Relaxed structures: Zr2Ni

In Zr2Ni, every Ni atom was replaced by Si, Ga or Ir. Each began in the structure of Zr2Ni, and the atoms and the lattice relaxed within its symmetry.

Zr2Ga (I4/mcm), relaxed in LDA (VASP):
{"group": "I4/mcm", "cell": {"a": 6.556, "c": 5.363}, "sites": [["Ga", "4a", 0, 0, 0.25], ["Zr", "8h", 0.153, 0.347, 0]]}

Zr2Ga (I4/mcm), relaxed in r2SCAN (our DFT code):
{"group": "I4/mcm", "cell": {"a": 6.693, "c": 5.449}, "sites": [["Ga", "4a", 0, 0, 0.25], ["Zr", "8h", 0.1539, 0.3461, 0.5]]}

Zr2Ir (I4/mcm), relaxed in LDA (VASP):
{"group": "I4/mcm", "cell": {"a": 6.424, "c": 5.611}, "sites": [["Ir", "4a", 0, 0, 0.25], ["Zr", "8h", 0.168, 0.332, 0]]}

Zr2Ga (I4/mcm), held on the lattice of Zr2Ni, relaxed in LDA (VASP):
{"group": "I4/mcm", "cell": {"a": 6.368, "c": 5.089}, "sites": [["Ga", "4a", 0, 0, 0.25], ["Zr", "8h", 0.1512, 0.3488, 0.5]]}

Zr2Ga (I4/mcm), held on the lattice of Zr2Ni, relaxed in r2SCAN (our DFT code):
{"group": "I4/mcm", "cell": {"a": 6.469, "c": 5.244}, "sites": [["Ga", "4a", 0, 0, 0.25], ["Zr", "8h", 0.1517, 0.3483, 0.5]]}
